Relaxed structures: BaSrAl4O8

In BaSrAl4O8, every Al atom was replaced by Sc, Ga or In. Each began in the structure of BaSrAl4O8, and the atoms and the lattice relaxed within its symmetry.

BaSrGa4O8 (P1), held on the lattice of BaSrAl4O8, relaxed in PBEsol (VASP):
14
Lattice="4.496 -2.543 0.0159 4.5235 2.5914 0.0399 -0.4806 0.0371 8.6341" pbc="T T T"
O 2.99 -1.598 0.191
Ga 2.935 0.201 0.48
Ba 4.452 -2.453 2.143
O 2.868 0.638 2.276
O 6.086 1.132 3.531
Ga 2.788 -0.155 3.952
O 4.278 -1.126 4.49
Ga 5.778 -0.109 4.826
O 2.627 1.212 5.137
O 5.774 0.862 6.386
Sr 8.47 0.119 6.662
Ga 5.54 0.274 8.122
O 5.464 -1.532 8.375
O 3.981 1.088 8.594
